Relaxed structures: TiMnCoGe

In TiMnCoGe, one Ge atom in 8 was replaced by Ga or Sb. All runs used one cell of 32 atoms, in which the atoms and the lattice relaxed.

TiMnCoGe (F-43m), relaxed in r2SCAN (VASP):
{"group": "F-43m", "cell": {"a": 5.772}, "sites": [["Co", "4c", 0.25, 0.25, 0.25], ["Ge", "4b", 0, 0, 0.5], ["Mn", "4d", 0.25, 0.25, 0.75], ["Ti", "4a", 0, 0, 0]]}

Ga substituting for Ge in TiMnCoGe (F-43m), 1 in 8, spin-polarized, relaxed in r2SCAN (VASP):
{"group": "F-43m", "cell": {"a": 11.552}, "sites": [["Co", "16e", 0.1245, 0.1245, 0.8755], ["Co", "16e", 0.1253, 0.1253, 0.3747], ["Ga", "4d", 0.25, 0.25, 0.75], ["Ge", "4c", 0.25, 0.25, 0.25], ["Ge", "24f", 0, 0, 0.2499], ["Mn", "16e", 0.1243, 0.1243, 0.6243], ["Mn", "16e", 0.1251, 0.1251, 0.1251], ["Ti", "4a", 0, 0, 0], ["Ti", "4b", 0, 0, 0.5], ["Ti", "24g", 0.0007, 0.25, 0.75]]}

Ga substituting for Ge in TiMnCoGe (F-43m), 1 in 8, spin-polarized, relaxed in PBEsol (GPAW):
{"group": "F-43m", "cell": {"a": 11.52}, "sites": [["Co", "16e", 0.1245, 0.1245, 0.8755], ["Co", "16e", 0.1253, 0.1253, 0.3747], ["Ga", "4d", 0.25, 0.25, 0.75], ["Ge", "4c", 0.25, 0.25, 0.25], ["Ge", "24f", 0, 0, 0.2499], ["Mn", "16e", 0.1242, 0.1242, 0.6242], ["Mn", "16e", 0.1251, 0.1251, 0.1251], ["Ti", "4a", 0, 0, 0], ["Ti", "4b", 0, 0, 0.5], ["Ti", "24g", 0.0006, 0.25, 0.75]]}

Sb substituting for Ge in TiMnCoGe (F-43m), 1 in 8, relaxed in r2SCAN (VASP):
{"group": "F-43m", "cell": {"a": 11.609}, "sites": [["Co", "16e", 0.1226, 0.1226, 0.8774], ["Co", "16e", 0.1251, 0.1251, 0.3749], ["Ge", "4c", 0.25, 0.25, 0.25], ["Ge", "24f", 0, 0, 0.2501], ["Mn", "16e", 0.1231, 0.1231, 0.6231], ["Mn", "16e", 0.1252, 0.1252, 0.1252], ["Sb", "4d", 0.25, 0.25, 0.75], ["Ti", "4a", 0, 0, 0], ["Ti", "4b", 0, 0, 0.5], ["Ti", "24g", 0.0032, 0.25, 0.25]]}

Sb substituting for Ge in TiMnCoGe (F-43m), 1 in 8, relaxed in PBEsol (GPAW):
{"group": "F-43m", "cell": {"a": 11.571}, "sites": [["Co", "16e", 0.1225, 0.1225, 0.8775], ["Co", "16e", 0.1251, 0.1251, 0.3749], ["Ge", "4c", 0.25, 0.25, 0.25], ["Ge", "24f", 0, 0, 0.2501], ["Mn", "16e", 0.1231, 0.1231, 0.6231], ["Mn", "16e", 0.1252, 0.1252, 0.1252], ["Sb", "4d", 0.25, 0.25, 0.75], ["Ti", "4a", 0, 0, 0], ["Ti", "4b", 0, 0, 0.5], ["Ti", "24g", 0.0031, 0.25, 0.25]]}
